Relaxed structures: SnS

In SnS, every S atom was replaced by Se or Te. Each began in the structure of SnS, and the atoms and the lattice relaxed within its symmetry.

SnS (P63/mmc), unstable to distortion according to a learned potential, relaxed in r2SCAN (VASP):
{"group": "P6_3/mmc", "cell": {"a": 3.973, "c": 7.284}, "sites": [["S", "2c", "1/3", "2/3", 0.25], ["Sn", "2a", 0, 0, 0]]}

SnS (P63/mmc), unstable to distortion according to a learned potential, relaxed in PBEsol (VASP):
{"group": "P6_3/mmc", "cell": {"a": 3.903, "c": 7.253}, "sites": [["S", "2c", "1/3", "2/3", 0.25], ["Sn", "2a", 0, 0, 0]]}

SnS (P63/mmc), unstable to distortion according to a learned potential, relaxed in LDA (GPAW):
{"group": "P6_3/mmc", "cell": {"a": 3.825, "c": 7.257}, "sites": [["S", "2c", "1/3", "2/3", 0.25], ["Sn", "2a", 0, 0, 0]]}

SnS (P63/mmc), unstable to distortion according to a learned potential, relaxed in r2SCAN-L (VASP):
{"group": "P6_3/mmc", "cell": {"a": 3.982, "c": 7.293}, "sites": [["S", "2c", "1/3", "2/3", 0.25], ["Sn", "2a", 0, 0, 0]]}

SnSe (P63/mmc), unstable to distortion according to a learned potential, relaxed in r2SCAN (VASP):
{"group": "P6_3/mmc", "cell": {"a": 4.128, "c": 7.504}, "sites": [["Se", "2c", "1/3", "2/3", 0.25], ["Sn", "2a", 0, 0, 0]]}

SnSe (P63/mmc), unstable to distortion according to a learned potential, relaxed in LDA (GPAW):
{"group": "P6_3/mmc", "cell": {"a": 3.992, "c": 7.439}, "sites": [["Se", "2c", "1/3", "2/3", 0.25], ["Sn", "2a", 0, 0, 0]]}

SnSe (P63/mmc), unstable to distortion according to a learned potential, relaxed in r2SCAN-L (VASP):
{"group": "P6_3/mmc", "cell": {"a": 4.152, "c": 7.508}, "sites": [["Se", "2c", "1/3", "2/3", 0.25], ["Sn", "2a", 0, 0, 0]]}

SnTe (P63/mmc), relaxed in r2SCAN-L (VASP):
{"group": "P6_3/mmc", "cell": {"a": 4.417, "c": 7.876}, "sites": [["Sn", "2a", 0, 0, 0], ["Te", "2c", "1/3", "2/3", 0.25]]}

SnSe (P63/mmc), held on the lattice of SnS, relaxed in r2SCAN (VASP):
{"group": "P6_3/mmc", "cell": {"a": 3.973, "c": 7.284}, "sites": [["Se", "2c", "1/3", "2/3", 0.25], ["Sn", "2a", 0, 0, 0]]}

SnSe (P63/mmc), held on the lattice of SnS, relaxed in PBEsol (VASP):
{"group": "P6_3/mmc", "cell": {"a": 3.903, "c": 7.253}, "sites": [["Se", "2c", "1/3", "2/3", 0.25], ["Sn", "2a", 0, 0, 0]]}

SnSe (P63/mmc), held on the lattice of SnS, relaxed in LDA (GPAW):
{"group": "P6_3/mmc", "cell": {"a": 3.825, "c": 7.258}, "sites": [["Se", "2c", "1/3", "2/3", 0.25], ["Sn", "2a", 0, 0, 0]]}

SnSe (P63/mmc), held on the lattice of SnS, relaxed in r2SCAN-L (VASP):
{"group": "P6_3/mmc", "cell": {"a": 3.982, "c": 7.294}, "sites": [["Se", "2c", "1/3", "2/3", 0.25], ["Sn", "2a", 0, 0, 0]]}
